Trigonal ScB4P5 from first principles

ScB4P5 was derived from AlB4N5 (R3m; itself made from BN by substitution) by replacing Al by Sc, then replacing N by P.

How was it computed?
The geometry is from PBEsol (VASP, 520 eV cutoff) under symmetry constraints. Values from the machine-learned potential PET-OMat-S follow a separate relaxation.

Computing times, on virtual CPUs of a shared server
Method | k-points | Work | Runs | Total CPU time
PBEsol (VASP) | 11×11×11 | 3 cells of 10 atoms, relaxed | 24 | 95 min
r2SCAN (VASP) | 11×11×11 | 3 cells of 10 atoms, fixed geometry | 3 | 85 min
PET-OMat-S | n/a | 3 cells of 10 atoms, relaxed, some with phonons | 91 | 0.6 min
This crystal was computed as one of a series. A total includes any relaxation, mostly from another method's geometry, and further runs for band edges, spin states, other properties or references, whose cells and meshes can differ.

A machine-learned potential finds that this structure, once disturbed, distorts and gains at least 87 meV per atom. The formation energy's elemental references include orthorhombic P. The density of states is a broadened average over interpolated bands, and can be 20% or more from the value at the Fermi level itself.

Where are the atoms?
data_ScB4P5
_symmetry_space_group_name_H-M 'R3m'
_symmetry_Int_Tables_number 160
_cell_length_a 3.193
_cell_length_b 3.193
_cell_length_c 44.934
_cell_angle_alpha 90
_cell_angle_beta 90
_cell_angle_gamma 120
loop_
_atom_site_label
_atom_site_fract_x
_atom_site_fract_y
_atom_site_fract_z
B1 0 0 0.0036
B2 0 0 0.3951
B3 0 0 0.7866
B4 0 0 0.6119
P1 0 0 0.3515
P2 0 0 0.743
P3 0 0 0.1348
P4 0 0 0.5692
P5 0 0 0.9601
Sc1 0 0 0.1942

What does the calculation predict?
Property | Method and value
Formation energy (eV/atom) | PBEsol gives −0.350, PET-OMat-S gives −0.354
Volume per atom (Å³) | PBEsol gives 13.22, PET-OMat-S gives 13.52
Density of states at E_F (states/eV per atom) | PBEsol gives 0.35

It has no band gap in PBEsol, and the states at the Fermi level are mainly Sc d and P p. The tight-binding model GFN1-xTB disagrees on the density of states at E_F, giving 0.96 states/eV per atom.

What is known of its stability?
At 0 K, PET-OMat-S finds it unstable, with imaginary vibration at the zone centre (down to 72i cm⁻¹).